CdCuZnTe3 (Imm2)

This crystal was modelled from CdHgZnTe3 (Imm2; itself made from HgTe by substitution) by replacing Hg by Cu.

We optimised the atoms and lattice with plane-wave PBEsol in VASP, keeping the symmetry. For comparison we relaxed it with the machine-learned potential PET-OMat-S.

Computing times, on virtual CPUs of a shared server
Method | k-points | One run
PBEsol (VASP) | 8×8×8 | not given
MS2 (GPAW) | 8×8×8 | 26 min on 8 CPUs
PET-OMat-S | n/a | under 1 s on 1 CPU
One run is the wall time to compute the 6-atom cell from scratch, at fixed geometry with those k-points, plus any analysis of its bands, orbitals and charges, which differs between methods.

The density of states is a broadened average over interpolated bands, and can be 20% or more from the value at the Fermi level itself.

Property | PBEsol | PET-OMat-S
Formation energy (eV/atom) | −0.218 | −0.289
Volume per atom (Å³) | 28.51 | 30.09
Bulk modulus (GPa) | n/a | 42
Density of states at E_F (states/eV per atom) | 0.43 | n/a

It has no band gap in PBEsol, and the states at the Fermi level are mainly Te p and Cu d.

At 0 K, PET-OMat-S finds no imaginary vibration in a supercell of 24 atoms.

The crystal is orthorhombic (Imm2). Its primitive cell in POSCAR format:
CdCuZnTe3
1.0
0 -4.2793 0
-4.2949 0 0
2.1475 -2.1396 -9.3083
Zn Cd Te Cu
1 1 3 1
Direct
0.0076 0.9924 0.9847
0.3305 0.6695 0.3391
0.7348 0.7652 0.5304
0.0887 0.4113 0.8227
0.4262 0.0738 0.1476
0.6622 0.3378 0.6756